Relaxed structures: Na2AuCoO4

One point defect at a time was put into Na2AuCoO4: Co vacancy; O interstitial. The perfect cell has 32 atoms. Its lattice was held, and the atoms relaxed.

A neutral Co vacancy in Na2AuCoO4 (Amm2), 32-atom cell, spin-polarized, not the ground state, relaxed in r2SCAN:
31
Lattice="0 -5.3212 -5.5152 -5.6639 1.7737 -5.5152 5.6639 1.7737 -5.5152" pbc="T T T"
O -1.53 -1.775 -11.885
O 1.53 -1.775 -11.885
Na 0 -0.149 -11.198
Na 0 -3.377 -11.131
Na 0 3.471 -10.813
Na -2.977 -1.749 -10.19
Na 2.977 -1.749 -10.19
O -3.998 -3.61 -9.33
O 3.998 -3.61 -9.33
O -1.317 0.013 -9.165
O 1.317 0.013 -9.165
O -1.292 -3.624 -9.058
O 1.292 -3.624 -9.058
Co 0 -3.599 -7.851
Au -2.828 0.034 -7.868
Co 0 0.022 -7.938
Au 2.828 0.034 -7.868
Au -2.893 -3.584 -7.797
Au 2.893 -3.584 -7.797
O -1.261 -3.547 -6.572
O 1.261 -3.547 -6.572
O -4.398 0.028 -6.638
O -1.262 0.009 -6.634
O 1.262 0.009 -6.634
O 4.398 0.028 -6.638
Na 0 -1.734 -5.53
Na -2.801 0.005 -4.81
Na 2.801 0.005 -4.81
O -1.329 -1.718 -3.653
O 1.329 -1.718 -3.653
Co 0 -1.715 -2.408

A neutral Co vacancy in Na2AuCoO4 (Amm2), 32-atom cell, spin-polarized, not the ground state, relaxed in PBEsol:
31
Lattice="0 -5.4186 -5.4909 -5.6583 1.8062 -5.4909 5.6583 1.8062 -5.4909" pbc="T T T"
Na 0 -1.865 -16.283
O -1.499 -1.819 -11.819
O 1.499 -1.819 -11.819
Na 0 -0.169 -11.21
Na 0 -3.429 -11.09
Na -2.972 -1.824 -10.136
Na 2.972 -1.824 -10.136
O -4.04 -3.672 -9.275
O 4.04 -3.672 -9.275
O -1.309 0.037 -9.12
O 1.309 0.037 -9.12
O -1.311 -3.702 -8.993
O 1.311 -3.702 -8.993
Co 0 0.018 -7.901
Au -2.92 -3.659 -7.757
Co 0 -3.683 -7.797
Au 2.92 -3.659 -7.757
Au -2.825 0.044 -7.842
Au 2.825 0.044 -7.842
O -4.393 0.029 -6.622
O -1.266 0.005 -6.611
O 1.266 0.005 -6.611
O 4.393 0.029 -6.622
O -1.283 -3.63 -6.547
O 1.283 -3.63 -6.547
Na 0 -1.794 -5.548
Na -2.801 0.051 -4.769
Na 2.801 0.051 -4.769
O -1.322 -1.73 -3.637
O 1.322 -1.73 -3.637
Co 0 -1.718 -2.404

A neutral Co vacancy in Na2AuCoO4 (Amm2), 32-atom cell, spin-polarized, not the ground state, relaxed in r2SCAN+rVV10:
31
Lattice="0 -5.1783 -5.5037 -5.6538 1.7261 -5.5037 5.6538 1.7261 -5.5037" pbc="T T T"
Na 0 -1.789 -16.293
O -1.522 -1.729 -11.86
O 1.522 -1.729 -11.86
Na 0 -0.131 -11.155
Na 0 -3.301 -11.091
Na -2.958 -1.698 -10.178
Na 2.958 -1.698 -10.178
O -4.008 -3.517 -9.304
O 4.008 -3.517 -9.304
O -1.317 0.004 -9.15
O 1.317 0.004 -9.15
O -1.296 -3.516 -9.047
O 1.296 -3.516 -9.047
Co 0 0.018 -7.924
Au -2.892 -3.486 -7.781
Co 0 -3.495 -7.844
Au 2.892 -3.486 -7.781
Au -2.823 0.032 -7.848
Au 2.823 0.032 -7.848
O -1.259 -3.452 -6.561
O 1.259 -3.452 -6.561
O -4.391 0.032 -6.619
O -1.258 0.005 -6.618
O 1.258 0.005 -6.618
O 4.391 0.032 -6.619
Na 0 -1.692 -5.502
Na -2.795 -0.004 -4.815
Na 2.795 -0.004 -4.815
O -1.328 -1.67 -3.647
O 1.328 -1.67 -3.647
Co 0 -1.668 -2.403

A neutral O interstitial in Na2AuCoO4 (Amm2), 32-atom cell, spin-polarized, not the ground state, relaxed in r2SCAN:
33
Lattice="0 -5.3212 -5.5152 -5.6639 1.7737 -5.5152 5.6639 1.7737 -5.5152" pbc="T T T"
O -1.431 -1.838 -14.68
O 1.262 -1.84 -14.68
Co -0.084 -1.85 -13.436
O -1.357 -1.839 -12.13
O 1.189 -1.839 -12.129
Na 5.581 -3.526 -11.059
Na -0.084 -3.537 -10.978
Na -0.084 -0.138 -10.947
Na -2.924 -1.774 -10.294
Na 2.757 -1.772 -10.294
O -1.417 -3.276 -9.125
O 1.247 -3.27 -9.124
O -4.405 -0.301 -9.067
O 4.232 -0.294 -9.069
O -1.421 0.021 -9.064
O 1.249 0.025 -9.064
Co -0.084 -3.561 -7.891
Au -2.916 -3.461 -7.843
Au 2.748 -3.458 -7.843
Au -2.917 -0.119 -7.763
Au 2.746 -0.116 -7.764
Co -0.086 0.039 -7.816
O -1.375 -3.341 -6.585
O 1.207 -3.34 -6.584
O -4.472 -0.227 -6.525
O 4.302 -0.226 -6.527
O -1.37 0.034 -6.511
O 1.198 0.035 -6.51
Na -0.085 -1.724 -5.415
Na -3.015 -0.044 -4.67
Na 2.848 -0.043 -4.669
O -0.081 -0.011 -2.418
Co -0.085 -1.784 -2.324

A neutral O interstitial in Na2AuCoO4 (Amm2), 32-atom cell, spin-polarized, not the ground state, relaxed in PBEsol:
33
Lattice="0 -5.4186 -5.4909 -5.6583 1.8062 -5.4909 5.6583 1.8062 -5.4909" pbc="T T T"
O -1.412 -1.866 -14.587
O 1.245 -1.865 -14.588
Co -0.084 -1.875 -13.351
O -1.354 -1.856 -12.057
O 1.186 -1.853 -12.058
Na 5.57 -3.604 -11.001
Na -0.084 -3.604 -10.941
Na -0.085 -0.091 -10.939
Na -2.928 -1.808 -10.222
Na 2.757 -1.81 -10.221
O -1.435 -3.399 -9.092
O 1.27 -3.409 -9.095
O -4.378 -0.229 -9.053
O 4.214 -0.238 -9.048
O -1.405 0.021 -9.025
O 1.239 0.018 -9.025
Co -0.085 -3.706 -7.86
Au -2.916 -3.536 -7.798
Au 2.748 -3.542 -7.798
Co -0.083 0.034 -7.787
Au -2.909 -0.102 -7.74
Au 2.742 -0.105 -7.739
O 1.211 -3.451 -6.553
O -1.382 -3.439 -6.55
O -4.455 -0.193 -6.508
O 4.286 -0.195 -6.504
O -1.36 0.021 -6.493
O 1.193 0.02 -6.493
Na -0.084 -1.79 -5.431
Na -2.963 -0.037 -4.639
Na 2.787 -0.037 -4.639
O -0.092 -0.013 -2.399
Co -0.083 -1.739 -2.327
